Relaxed structures: YSb

In YSb, one Y atom in 16 was replaced by Sr or La. All runs used one cell of 32 atoms, in which the atoms and the lattice relaxed.

YSb (Fm-3m), relaxed in rSCAN (VASP):
{"group": "Fm-3m", "cell": {"a": 6.208}, "sites": [["Sb", "4a", 0, 0, 0], ["Y", "4b", 0, 0, 0.5]]}

Sr substituting for Y in YSb (Fm-3m), 1 in 16, relaxed in PBE (VASP):
{"group": "Im-3m", "cell": {"a": 12.467}, "sites": [["Sb", "8c", 0.25, 0.25, 0.25], ["Sb", "12d", 0, 0.25, 0.5], ["Sb", "12e", 0, 0, 0.2567], ["Sr", "2a", 0, 0, 0], ["Y", "6b", 0, 0, 0.5], ["Y", "24h", 0, 0.25, 0.25]]}

Sr substituting for Y in YSb (Fm-3m), 1 in 16, relaxed in rSCAN (VASP):
{"group": "Im-3m", "cell": {"a": 12.471}, "sites": [["Sb", "8c", 0.25, 0.25, 0.25], ["Sb", "12d", 0, 0.25, 0.5], ["Sb", "12e", 0, 0, 0.2568], ["Sr", "2a", 0, 0, 0], ["Y", "6b", 0, 0, 0.5], ["Y", "24h", 0, 0.2499, 0.2499]]}

La substituting for Y in YSb (Fm-3m), 1 in 16, relaxed in PBE (VASP):
{"group": "Im-3m", "cell": {"a": 12.458}, "sites": [["La", "2a", 0, 0, 0], ["Sb", "8c", 0.25, 0.25, 0.25], ["Sb", "12d", 0, 0.25, 0.5], ["Sb", "12e", 0, 0, 0.2547], ["Y", "6b", 0, 0, 0.5], ["Y", "24h", 0, 0.2506, 0.2506]]}

La substituting for Y in YSb (Fm-3m), 1 in 16, relaxed in rSCAN (VASP):
{"group": "Im-3m", "cell": {"a": 12.463}, "sites": [["La", "2a", 0, 0, 0], ["Sb", "8c", 0.25, 0.25, 0.25], ["Sb", "12d", 0, 0.25, 0.5], ["Sb", "12e", 0, 0, 0.2549], ["Y", "6b", 0, 0, 0.5], ["Y", "24h", 0, 0.2506, 0.2506]]}
